Relaxed structures: NbN

The outermost plane of Nb on both faces of a (10-10) film of NbN was replaced by Mo, Hf or Ta. The film has 12 atoms in its cell. They relaxed, at the in-plane lattice that an earlier step gave it.

A (10-10) film of NbN, about 8 Å thick, relaxed in PBE (VASP):
12
Lattice="2.9815 0 0 0 5.5666 0 0 0 19.8856" pbc="T T F"
Nb 0 1.392 6.715
N 1.491 0.017 7.358
N 1.491 2.767 7.358
Nb 0 4.175 8.117
Nb 1.491 1.392 9.164
N 0 0 9.943
N 0 2.783 9.943
Nb 1.491 4.175 10.721
Nb 0 1.392 11.769
N 1.491 2.8 12.528
N 1.491 5.55 12.528
Nb 0 4.175 13.17

A (10-10) film of NbN, about 8 Å thick, with Mo for the outermost Nb, spin-polarized, relaxed in PBE (VASP):
12
Lattice="2.9815 0 0 0 5.5666 0 0 0 19.4549" pbc="T T F"
Mo 0 1.392 6.575
N 1.491 0.019 7.168
N 1.491 2.764 7.168
Nb 0 4.175 7.895
Nb 1.491 1.392 8.94
N 0 0 9.727
N 0 2.783 9.727
Nb 1.491 4.175 10.514
Nb 0 1.392 11.56
N 1.491 2.803 12.286
N 1.491 5.547 12.286
Mo 0 4.175 12.88

A (10-10) film of NbN, about 8 Å thick, with Hf for the outermost Nb, relaxed in PBE (VASP):
12
Lattice="2.9815 0 0 0 5.5666 0 0 0 19.4549" pbc="T T F"
Hf 0 1.392 6.43
N 1.491 2.79 7.112
N 1.491 5.56 7.112
Nb 0 4.175 7.915
Nb 1.491 1.392 8.963
N 0 0 9.727
N 0 2.783 9.727
Nb 1.491 4.175 10.492
Nb 0 1.392 11.54
N 1.491 0.007 12.343
N 1.491 2.776 12.343
Hf 0 4.175 13.025

A (10-10) film of NbN, about 8 Å thick, with Ta for the outermost Nb, relaxed in PBE (VASP):
12
Lattice="2.9815 0 0 0 5.5666 0 0 0 19.4549" pbc="T T F"
Ta 0 1.392 6.504
N 1.491 0.022 7.116
N 1.491 2.761 7.116
Nb 0 4.175 7.886
Nb 1.491 1.392 8.968
N 0 0 9.727
N 0 2.783 9.727
Nb 1.491 4.175 10.486
Nb 0 1.392 11.569
N 1.491 2.806 12.339
N 1.491 5.544 12.339
Ta 0 4.175 12.951
